Relaxed structures: Mg2Pb

In Mg2Pb, every Pb atom was replaced by Si, Ge or Sn. Each began in the structure of Mg2Pb, and the atoms and the lattice relaxed within its symmetry.

Mg2Pb (Fm-3m), relaxed in AM05 (VASP):
{"group": "Fm-3m", "cell": {"a": 6.876}, "sites": [["Mg", "8c", 0.25, 0.25, 0.25], ["Pb", "4a", 0, 0, 0]]}

Mg2Pb (Fm-3m), relaxed in r2SCAN (VASP):
{"group": "Fm-3m", "cell": {"a": 6.858}, "sites": [["Mg", "8c", 0.25, 0.25, 0.25], ["Pb", "4a", 0, 0, 0]]}

Mg2Sn (Fm-3m), relaxed in AM05 (VASP):
{"group": "Fm-3m", "cell": {"a": 6.77}, "sites": [["Mg", "8c", 0.25, 0.25, 0.25], ["Sn", "4a", 0, 0, 0]]}

Mg2Sn (Fm-3m), held on the lattice of Mg2Pb, relaxed in AM05 (VASP):
{"group": "Fm-3m", "cell": {"a": 6.875}, "sites": [["Mg", "8c", 0.25, 0.25, 0.25], ["Sn", "4a", 0, 0, 0]]}

Mg2Sn (Fm-3m), held on the lattice of Mg2Pb, relaxed in LDA (CP2K):
{"group": "Fm-3m", "cell": {"a": 6.785}, "sites": [["Mg", "8c", 0.25, 0.25, 0.25], ["Sn", "4a", 0, 0, 0]]}
